Relaxed structures: Ba4SiGeS4Se4

A uniaxial stress strained Ba4SiGeS4Se4 along [010]. Positive strain is tensile. Indices refer to the conventional cell of the ordered crystal (Pm). The atoms and the rest of the lattice relaxed, so that the only stress is the imposed one.

Ba4SiGeS4Se4 (Pm), relaxed in r2SCAN+D3(BJ)-ATM:
{"group": "Pm", "cell": {"a": 6.923, "b": 6.838, "c": 9.002, "beta": 108.85}, "sites": [["Ba", "1a", 0.7297, 0, 0.4307], ["Ba", "1a", 0.7909, 0, 0.9556], ["Ba", "1b", 0.2099, 0.5, 0.0438], ["Ba", "1b", 0.2658, 0.5, 0.57], ["Ge", "1b", 0.7942, 0.5, 0.2094], ["S", "2c", 0.0001, 0.2459, 0.2688], ["S", "2c", 0.007, 0.246, 0.7338], ["Se", "1a", 0.3631, 0, 0.0544], ["Se", "1a", 0.4048, 0, 0.6339], ["Se", "1b", 0.5887, 0.5, 0.3723], ["Se", "1b", 0.6359, 0.5, 0.9354], ["Si", "1a", 0.2028, 0, 0.7894]]}

Ba4SiGeS4Se4 (Pm), -1.5% uniaxial strain along [010], relaxed in r2SCAN:
{"group": "Pm", "cell": {"a": 7.008, "b": 6.776, "c": 9.071, "beta": 108.52}, "sites": [["Ba", "1a", 0.7333, 0, 0.4336], ["Ba", "1a", 0.7889, 0, 0.9548], ["Ba", "1b", 0.2118, 0.5, 0.0445], ["Ba", "1b", 0.2636, 0.5, 0.5675], ["Ge", "1b", 0.793, 0.5, 0.2086], ["S", "2c", 0.0099, 0.2474, 0.7348], ["S", "2c", 0.9971, 0.2447, 0.2677], ["Se", "1a", 0.3624, 0, 0.0523], ["Se", "1a", 0.4055, 0, 0.6359], ["Se", "1b", 0.5876, 0.5, 0.3702], ["Se", "1b", 0.6363, 0.5, 0.9373], ["Si", "1a", 0.2038, 0, 0.7902]]}

Ba4SiGeS4Se4 (Pm), -1.5% uniaxial strain along [010], relaxed in PBEsol:
{"group": "Pm", "cell": {"a": 6.878, "b": 6.652, "c": 8.953, "beta": 108.75}, "sites": [["Ba", "1a", 0.7347, 0, 0.4331], ["Ba", "1a", 0.7891, 0, 0.9541], ["Ba", "1b", 0.2118, 0.5, 0.0455], ["Ba", "1b", 0.2618, 0.5, 0.5678], ["Ge", "1b", 0.7935, 0.5, 0.2084], ["S", "2c", 0.0033, 0.2402, 0.2685], ["S", "2c", 0.0039, 0.2517, 0.7341], ["Se", "1a", 0.364, 0, 0.0567], ["Se", "1a", 0.4044, 0, 0.6316], ["Se", "1b", 0.5884, 0.5, 0.3747], ["Se", "1b", 0.6346, 0.5, 0.9325], ["Si", "1a", 0.203, 0, 0.7903]]}

Ba4SiGeS4Se4 (Pm), -1.5% uniaxial strain along [010], relaxed in r2SCAN+D3(BJ)-ATM:
{"group": "Pm", "cell": {"a": 6.951, "b": 6.736, "c": 9.024, "beta": 108.73}, "sites": [["Ba", "1a", 0.7299, 0, 0.4317], ["Ba", "1a", 0.7899, 0, 0.955], ["Ba", "1b", 0.2109, 0.5, 0.0445], ["Ba", "1b", 0.2662, 0.5, 0.5692], ["Ge", "1b", 0.7944, 0.5, 0.2093], ["S", "2c", 0.0001, 0.2435, 0.2689], ["S", "2c", 0.007, 0.2486, 0.7336], ["Se", "1a", 0.3625, 0, 0.0534], ["Se", "1a", 0.4051, 0, 0.6348], ["Se", "1b", 0.5882, 0.5, 0.3714], ["Se", "1b", 0.6363, 0.5, 0.9362], ["Si", "1a", 0.2024, 0, 0.7894]]}

Ba4SiGeS4Se4 (Pm), -0.75% uniaxial strain along [010], relaxed in r2SCAN:
{"group": "Pm", "cell": {"a": 6.994, "b": 6.828, "c": 9.06, "beta": 108.59}, "sites": [["Ba", "1a", 0.7331, 0, 0.4331], ["Ba", "1a", 0.7894, 0, 0.9552], ["Ba", "1b", 0.2112, 0.5, 0.0442], ["Ba", "1b", 0.2635, 0.5, 0.568], ["Ge", "1b", 0.7928, 0.5, 0.2086], ["S", "2c", 0.0098, 0.2461, 0.7348], ["S", "2c", 0.9972, 0.2459, 0.2677], ["Se", "1a", 0.3628, 0, 0.0528], ["Se", "1a", 0.4054, 0, 0.6355], ["Se", "1b", 0.5878, 0.5, 0.3706], ["Se", "1b", 0.636, 0.5, 0.9368], ["Si", "1a", 0.2041, 0, 0.7902]]}

Ba4SiGeS4Se4 (Pm), -0.75% uniaxial strain along [010], relaxed in PBEsol:
{"group": "Pm", "cell": {"a": 6.864, "b": 6.703, "c": 8.943, "beta": 108.81}, "sites": [["Ba", "1a", 0.7346, 0, 0.4326], ["Ba", "1a", 0.7895, 0, 0.9544], ["Ba", "1b", 0.2114, 0.5, 0.0452], ["Ba", "1b", 0.2616, 0.5, 0.5682], ["Ge", "1b", 0.7935, 0.5, 0.2084], ["S", "2c", 0.0034, 0.2413, 0.2685], ["S", "2c", 0.0038, 0.2504, 0.7342], ["Se", "1a", 0.3642, 0, 0.0572], ["Se", "1a", 0.4041, 0, 0.6311], ["Se", "1b", 0.5888, 0.5, 0.3752], ["Se", "1b", 0.6346, 0.5, 0.9322], ["Si", "1a", 0.2031, 0, 0.7903]]}

Ba4SiGeS4Se4 (Pm), -0.75% uniaxial strain along [010], relaxed in r2SCAN+D3(BJ)-ATM:
{"group": "Pm", "cell": {"a": 6.936, "b": 6.787, "c": 9.013, "beta": 108.79}, "sites": [["Ba", "1a", 0.7298, 0, 0.4312], ["Ba", "1a", 0.7904, 0, 0.9553], ["Ba", "1b", 0.2105, 0.5, 0.0442], ["Ba", "1b", 0.2661, 0.5, 0.5696], ["Ge", "1b", 0.7944, 0.5, 0.2094], ["S", "2c", 0.0001, 0.2447, 0.2689], ["S", "2c", 0.0069, 0.2473, 0.7337], ["Se", "1a", 0.3628, 0, 0.0539], ["Se", "1a", 0.4049, 0, 0.6343], ["Se", "1b", 0.5885, 0.5, 0.3719], ["Se", "1b", 0.6362, 0.5, 0.9358], ["Si", "1a", 0.2026, 0, 0.7894]]}

Ba4SiGeS4Se4 (Pm), +0.75% uniaxial strain along [010], relaxed in r2SCAN:
{"group": "Pm", "cell": {"a": 6.965, "b": 6.931, "c": 9.036, "beta": 108.72}, "sites": [["Ba", "1a", 0.7331, 0, 0.4322], ["Ba", "1a", 0.7908, 0, 0.9558], ["Ba", "1b", 0.2099, 0.5, 0.0435], ["Ba", "1b", 0.2628, 0.5, 0.5687], ["Ge", "1b", 0.7922, 0.5, 0.2085], ["S", "2c", 0.01, 0.2434, 0.7351], ["S", "2c", 0.997, 0.2485, 0.2674], ["Se", "1a", 0.3639, 0, 0.054], ["Se", "1a", 0.4051, 0, 0.6346], ["Se", "1b", 0.5882, 0.5, 0.3716], ["Se", "1b", 0.6351, 0.5, 0.9357], ["Si", "1a", 0.2049, 0, 0.7904]]}

Ba4SiGeS4Se4 (Pm), +0.75% uniaxial strain along [010], relaxed in PBEsol:
{"group": "Pm", "cell": {"a": 6.836, "b": 6.804, "c": 8.921, "beta": 108.93}, "sites": [["Ba", "1a", 0.7349, 0, 0.4318], ["Ba", "1a", 0.7904, 0, 0.9549], ["Ba", "1b", 0.2105, 0.5, 0.0446], ["Ba", "1b", 0.2607, 0.5, 0.5688], ["Ge", "1b", 0.7932, 0.5, 0.2084], ["S", "2c", 0.0034, 0.2438, 0.2683], ["S", "2c", 0.0039, 0.2477, 0.7344], ["Se", "1a", 0.3648, 0, 0.0582], ["Se", "1a", 0.4037, 0, 0.6302], ["Se", "1b", 0.5895, 0.5, 0.3762], ["Se", "1b", 0.6342, 0.5, 0.9313], ["Si", "1a", 0.2037, 0, 0.7904]]}

Ba4SiGeS4Se4 (Pm), +0.75% uniaxial strain along [010], relaxed in r2SCAN+D3(BJ)-ATM:
{"group": "Pm", "cell": {"a": 6.91, "b": 6.89, "c": 8.991, "beta": 108.9}, "sites": [["Ba", "1a", 0.73, 0, 0.4304], ["Ba", "1a", 0.7914, 0, 0.9559], ["Ba", "1b", 0.2094, 0.5, 0.0435], ["Ba", "1b", 0.2652, 0.5, 0.5702], ["Ge", "1b", 0.7939, 0.5, 0.2093], ["S", "2c", 0.0071, 0.2446, 0.7339], ["S", "2c", 0, 0.2471, 0.2686], ["Se", "1a", 0.3636, 0, 0.0549], ["Se", "1a", 0.4046, 0, 0.6334], ["Se", "1b", 0.589, 0.5, 0.3729], ["Se", "1b", 0.6355, 0.5, 0.9348], ["Si", "1a", 0.2032, 0, 0.7895]]}

Ba4SiGeS4Se4 (Pm), +1.5% uniaxial strain along [010], relaxed in r2SCAN:
{"group": "Pm", "cell": {"a": 6.952, "b": 6.983, "c": 9.024, "beta": 108.78}, "sites": [["Ba", "1a", 0.7333, 0, 0.4319], ["Ba", "1a", 0.7915, 0, 0.9562], ["Ba", "1b", 0.2092, 0.5, 0.0432], ["Ba", "1b", 0.2623, 0.5, 0.569], ["Ge", "1b", 0.7918, 0.5, 0.2084], ["S", "2c", 0.0102, 0.242, 0.7353], ["S", "2c", 0.9968, 0.2498, 0.2673], ["Se", "1a", 0.3645, 0, 0.0546], ["Se", "1a", 0.4052, 0, 0.6342], ["Se", "1b", 0.5883, 0.5, 0.372], ["Se", "1b", 0.6346, 0.5, 0.9351], ["Si", "1a", 0.2054, 0, 0.7905]]}

Ba4SiGeS4Se4 (Pm), +1.5% uniaxial strain along [010], relaxed in PBEsol:
{"group": "Pm", "cell": {"a": 6.824, "b": 6.855, "c": 8.91, "beta": 108.98}, "sites": [["Ba", "1a", 0.7352, 0, 0.4315], ["Ba", "1a", 0.7909, 0, 0.9552], ["Ba", "1b", 0.2099, 0.5, 0.0442], ["Ba", "1b", 0.2601, 0.5, 0.569], ["Ge", "1b", 0.7929, 0.5, 0.2083], ["S", "2c", 0.0033, 0.2452, 0.2681], ["S", "2c", 0.004, 0.2463, 0.7346], ["Se", "1a", 0.3653, 0, 0.0587], ["Se", "1a", 0.4035, 0, 0.6297], ["Se", "1b", 0.5897, 0.5, 0.3767], ["Se", "1b", 0.6338, 0.5, 0.9308], ["Si", "1a", 0.2041, 0, 0.7905]]}

Ba4SiGeS4Se4 (Pm), +1.5% uniaxial strain along [010], relaxed in r2SCAN+D3(BJ)-ATM:
{"group": "Pm", "cell": {"a": 6.898, "b": 6.941, "c": 8.979, "beta": 108.95}, "sites": [["Ba", "1a", 0.7302, 0, 0.4301], ["Ba", "1a", 0.792, 0, 0.9563], ["Ba", "1b", 0.2088, 0.5, 0.0431], ["Ba", "1b", 0.2647, 0.5, 0.5704], ["Ge", "1b", 0.7935, 0.5, 0.2092], ["S", "2c", 0.0073, 0.2433, 0.7341], ["S", "2c", 0.9998, 0.2484, 0.2684], ["Se", "1a", 0.3642, 0, 0.0555], ["Se", "1a", 0.4045, 0, 0.633], ["Se", "1b", 0.5892, 0.5, 0.3733], ["Se", "1b", 0.6351, 0.5, 0.9343], ["Si", "1a", 0.2037, 0, 0.7896]]}

Ba4SiGeS4Se4 (Pm), +1.5% uniaxial strain along [010], other dimensions held, relaxed in r2SCAN:
{"group": "Pm", "cell": {"a": 6.979, "b": 6.983, "c": 9.048, "beta": 108.64}, "sites": [["Ba", "1a", 0.7346, 0, 0.4328], ["Ba", "1a", 0.7909, 0, 0.956], ["Ba", "1b", 0.2097, 0.5, 0.0432], ["Ba", "1b", 0.2614, 0.5, 0.5682], ["Ge", "1b", 0.7912, 0.5, 0.2081], ["S", "2c", 0.0114, 0.242, 0.7357], ["S", "2c", 0.9956, 0.2499, 0.2668], ["Se", "1a", 0.3642, 0, 0.054], ["Se", "1a", 0.4057, 0, 0.6349], ["Se", "1b", 0.5876, 0.5, 0.3712], ["Se", "1b", 0.6348, 0.5, 0.9358], ["Si", "1a", 0.2059, 0, 0.7908]]}

Ba4SiGeS4Se4 (Pm), +1.5% uniaxial strain along [010], other dimensions held, relaxed in PBEsol:
{"group": "Pm", "cell": {"a": 6.85, "b": 6.855, "c": 8.932, "beta": 108.87}, "sites": [["Ba", "1a", 0.7363, 0, 0.4323], ["Ba", "1a", 0.7906, 0, 0.9552], ["Ba", "1b", 0.2102, 0.5, 0.0443], ["Ba", "1b", 0.2595, 0.5, 0.5684], ["Ge", "1b", 0.7923, 0.5, 0.208], ["S", "2c", 0.0021, 0.2453, 0.2677], ["S", "2c", 0.0052, 0.2463, 0.735], ["Se", "1a", 0.3652, 0, 0.0581], ["Se", "1a", 0.4041, 0, 0.6305], ["Se", "1b", 0.589, 0.5, 0.3758], ["Se", "1b", 0.6338, 0.5, 0.9313], ["Si", "1a", 0.2046, 0, 0.7908]]}

Ba4SiGeS4Se4 (Pm), +1.5% uniaxial strain along [010], other dimensions held, relaxed in r2SCAN+D3(BJ)-ATM:
{"group": "Pm", "cell": {"a": 6.923, "b": 6.941, "c": 9.002, "beta": 108.85}, "sites": [["Ba", "1a", 0.7313, 0, 0.4309], ["Ba", "1a", 0.7916, 0, 0.9562], ["Ba", "1b", 0.2091, 0.5, 0.0432], ["Ba", "1b", 0.264, 0.5, 0.5698], ["Ge", "1b", 0.7929, 0.5, 0.2089], ["S", "2c", 0.0084, 0.2432, 0.7345], ["S", "2c", 0.9987, 0.2485, 0.268], ["Se", "1a", 0.364, 0, 0.0549], ["Se", "1a", 0.405, 0, 0.6337], ["Se", "1b", 0.5886, 0.5, 0.3726], ["Se", "1b", 0.6351, 0.5, 0.9349], ["Si", "1a", 0.2042, 0, 0.7899]]}
